Relaxed structures: YGe3

In YGe3, one Y atom in 8 was replaced by Zr, Lu or Hf. All runs used one cell of 32 atoms, in which the atoms and the lattice relaxed.

YGe3 (C2/c), relaxed in r2SCAN:
{"group": "C2/c", "cell": {"a": 4.01, "b": 21.086, "c": 3.911, "beta": 90.01}, "sites": [["Ge", "4e", 0, 0.0376, 0.75], ["Ge", "4e", 0, 0.1906, 0.25], ["Ge", "4e", 0, 0.3078, 0.25], ["Y", "4e", 0, 0.4158, 0.75]]}

YGe3 (C2/c), relaxed in PBEsol:
{"group": "C2/c", "cell": {"a": 3.979, "b": 20.671, "c": 3.894, "beta": 90.02}, "sites": [["Ge", "4e", 0, 0.0393, 0.75], ["Ge", "4e", 0, 0.1893, 0.25], ["Ge", "4e", 0, 0.3092, 0.25], ["Y", "4e", 0, 0.4176, 0.75]]}

Zr substituting for Y in YGe3 (C2/c), 1 in 8, relaxed in r2SCAN:
32
Lattice="-7.9853 0 0.0006 3.9933 0 -7.7985 1.996 -10.4428 3.899" pbc="T T T"
Y 1.997 -1.755 -6.814
Y -1.997 -1.738 -6.824
Ge -2.006 -6.517 -4.873
Ge 2.007 -6.517 -4.875
Ge -2.012 -4.034 -4.88
Ge 2.013 -4.034 -4.868
Ge -3.992 -0.752 -4.874
Ge 0 -0.75 -4.874
Ge -2.04 -9.593 -2.962
Ge 2.041 -9.593 -2.963
Ge -3.991 -6.494 -2.932
Ge -0.001 -6.442 -2.934
Ge -3.995 -4.01 -2.936
Ge 0.004 -3.981 -2.94
Y -1.997 -1.755 -2.933
Y 1.997 -1.738 -2.924
Y 0 -8.694 -1.002
Ge -1.996 -6.486 -0.975
Ge 1.996 -6.477 -0.975
Ge -1.996 -4.023 -0.975
Ge 1.996 -4.009 -0.975
Ge -3.964 -0.773 -0.975
Ge -0.029 -0.773 -0.974
Y -3.993 -8.694 -0.947
Ge -1.952 -9.593 1.013
Ge 1.952 -9.593 1.013
Ge -0.001 -6.494 0.983
Ge -3.992 -6.442 0.985
Ge -3.996 -3.981 0.991
Ge 0.003 -4.01 0.986
Y -3.993 -8.705 2.925
Zr 0 -8.635 2.924

Zr substituting for Y in YGe3 (C2/c), 1 in 8, relaxed in PBEsol:
32
Lattice="-7.9223 0 0.0011 3.9623 0 -7.7696 1.98 -10.2396 3.8842" pbc="T T T"
Y -1.981 -1.667 -6.801
Y 1.983 -1.683 -6.791
Ge -1.992 -6.411 -4.854
Ge 1.993 -6.411 -4.857
Ge -1.996 -3.922 -4.861
Ge 1.997 -3.922 -4.85
Ge -3.96 -0.781 -4.855
Ge 0.001 -0.779 -4.856
Ge -2.025 -9.374 -2.946
Ge 2.026 -9.375 -2.948
Ge 3.963 -6.397 -2.921
Ge -0.001 -6.346 -2.923
Ge -3.963 -3.906 -2.917
Ge 0.003 -3.878 -2.932
Y -1.981 -1.683 -2.92
Y 1.982 -1.667 -2.911
Y 0.001 -8.562 -1.002
Ge -1.98 -6.383 -0.971
Ge 1.981 -6.374 -0.971
Ge -1.98 -3.913 -0.971
Ge 1.981 -3.899 -0.971
Ge -3.933 -0.79 -0.971
Ge -0.028 -0.79 -0.971
Y -3.962 -8.562 -0.939
Ge -1.936 -9.374 1.005
Ge 1.935 -9.375 1.005
Ge -0.002 -6.397 0.978
Ge -3.96 -6.346 0.981
Ge -3.964 -3.878 0.99
Ge 0.002 -3.906 0.976
Y -3.962 -8.57 2.914
Zr 0 -8.513 2.913

Lu substituting for Y in YGe3 (C2/c), 1 in 8, relaxed in r2SCAN:
32
Lattice="-8.0068 0 0.0011 4.0045 0 -7.8121 2.0012 -10.5067 3.9055" pbc="T T T"
Y -2.001 -1.761 -6.837
Y 2.003 -1.769 -6.831
Ge -2.015 -6.527 -4.882
Ge 2.017 -6.527 -4.883
Ge -2.006 -4.05 -4.885
Ge 2.007 -4.05 -4.88
Ge -4.003 -0.775 -4.882
Ge 0.001 -0.773 -4.882
Ge -2.02 -9.693 -2.943
Ge 2.021 -9.692 -2.944
Ge -4.003 -6.489 -2.937
Ge 0 -6.47 -2.931
Ge -4.004 -4.013 -2.93
Ge 0.002 -4.003 -2.935
Y -2.002 -1.769 -2.933
Y 2.002 -1.761 -2.928
Y -4.003 -8.742 -0.968
Y 0 -8.742 -0.984
Ge -2.002 -6.51 -0.976
Ge 2.002 -6.508 -0.977
Ge -2.002 -4.043 -0.976
Ge 2.002 -4.04 -0.977
Ge -3.991 -0.783 -0.976
Ge -0.012 -0.783 -0.976
Ge -1.983 -9.693 0.99
Ge 1.983 -9.692 0.99
Ge -4.003 -6.47 0.979
Ge 0 -6.489 0.985
Ge -4.005 -4.003 0.982
Ge 0.001 -4.013 0.978
Y -4.004 -8.743 2.93
Lu 0 -8.733 2.929

Lu substituting for Y in YGe3 (C2/c), 1 in 8, relaxed in PBEsol:
32
Lattice="-7.9454 0 0.0012 3.9738 0 -7.7802 1.9858 -10.2996 3.8895" pbc="T T T"
Y -1.986 -1.69 -6.809
Y 1.988 -1.697 -6.804
Ge -1.998 -6.422 -4.862
Ge 1.999 -6.422 -4.863
Ge -1.991 -3.938 -4.865
Ge 1.993 -3.938 -4.86
Ge -3.972 -0.796 -4.862
Ge 0.001 -0.794 -4.862
Ge -2.005 -9.467 -2.93
Ge 2.006 -9.466 -2.93
Ge -3.972 -6.394 -2.924
Ge 0 -6.374 -2.92
Ge -3.973 -3.91 -2.919
Ge 0.001 -3.9 -2.921
Y -1.986 -1.697 -2.921
Y 1.987 -1.69 -2.915
Y -3.973 -8.606 -0.962
Y 0 -8.606 -0.983
Ge -1.986 -6.405 -0.972
Ge 1.986 -6.404 -0.973
Ge -1.986 -3.931 -0.972
Ge 1.986 -3.929 -0.973
Ge -3.96 -0.801 -0.972
Ge -0.012 -0.801 -0.972
Ge -1.968 -9.467 0.985
Ge 1.967 -9.466 0.985
Ge -3.972 -6.374 0.976
Ge 0 -6.394 0.98
Ge -3.974 -3.9 0.977
Ge 0.001 -3.91 0.974
Y -3.973 -8.608 2.918
Lu 0 -8.601 2.917

Hf substituting for Y in YGe3 (C2/c), 1 in 8, relaxed in r2SCAN:
32
Lattice="-7.9799 0 0.0006 3.9906 0 -7.7935 1.9947 -10.4285 3.8964" pbc="T T T"
Y 1.996 -1.754 -6.807
Y -1.995 -1.734 -6.821
Ge -2.011 -6.518 -4.87
Ge 2.012 -6.518 -4.871
Ge -2.012 -4.032 -4.878
Ge 2.013 -4.032 -4.864
Ge -3.99 -0.745 -4.87
Ge 0 -0.742 -4.871
Ge -2.048 -9.568 -2.968
Ge 2.049 -9.568 -2.969
Ge -3.988 -6.493 -2.932
Ge -0.001 -6.435 -2.932
Ge -3.993 -4.008 -2.934
Ge 0.004 -3.976 -2.941
Y -1.995 -1.754 -2.934
Y 1.996 -1.734 -2.921
Y 0 -8.684 -1.006
Ge -1.995 -6.48 -0.974
Ge 1.995 -6.471 -0.974
Ge -1.995 -4.019 -0.974
Ge 1.995 -4.004 -0.974
Ge -3.956 -0.772 -0.974
Ge -0.034 -0.772 -0.974
Y -3.99 -8.684 -0.942
Ge -1.942 -9.568 1.02
Ge 1.941 -9.568 1.02
Ge -0.002 -6.493 0.984
Ge -3.989 -6.435 0.984
Ge -3.994 -3.976 0.993
Ge 0.003 -4.008 0.986
Y -3.99 -8.694 2.923
Hf 0 -8.617 2.922

Hf substituting for Y in YGe3 (C2/c), 1 in 8, relaxed in PBEsol:
32
Lattice="-7.9195 0 0.0012 3.9609 0 -7.7661 1.9793 -10.2268 3.8825" pbc="T T T"
Y -1.98 -1.662 -6.799
Y 1.982 -1.681 -6.786
Ge -1.996 -6.41 -4.852
Ge 1.997 -6.41 -4.855
Ge -2.001 -3.919 -4.86
Ge -3.959 -0.778 -4.853
Ge 0.001 -0.774 -4.853
Ge 2.002 -3.919 -4.847
Ge -2.033 -9.353 -2.951
Ge 2.034 -9.353 -2.952
Ge 3.962 -6.396 -2.921
Ge -0.002 -6.339 -2.922
Ge -3.962 -3.903 -2.917
Ge 0.004 -3.874 -2.931
Y -1.98 -1.681 -2.921
Y 1.981 -1.662 -2.908
Y 0.001 -8.553 -1.007
Ge -1.98 -6.378 -0.97
Ge 1.98 -6.368 -0.971
Ge -1.98 -3.909 -0.97
Ge 1.98 -3.895 -0.971
Ge -3.926 -0.789 -0.97
Ge -0.033 -0.789 -0.97
Y -3.96 -8.553 -0.934
Ge -1.927 -9.353 1.01
Ge 1.926 -9.353 1.01
Ge -0.002 -6.396 0.979
Ge -3.958 -6.339 0.981
Ge -3.963 -3.874 0.99
Ge 0.003 -3.903 0.976
Y -3.96 -8.56 2.913
Hf 0 -8.5 2.912
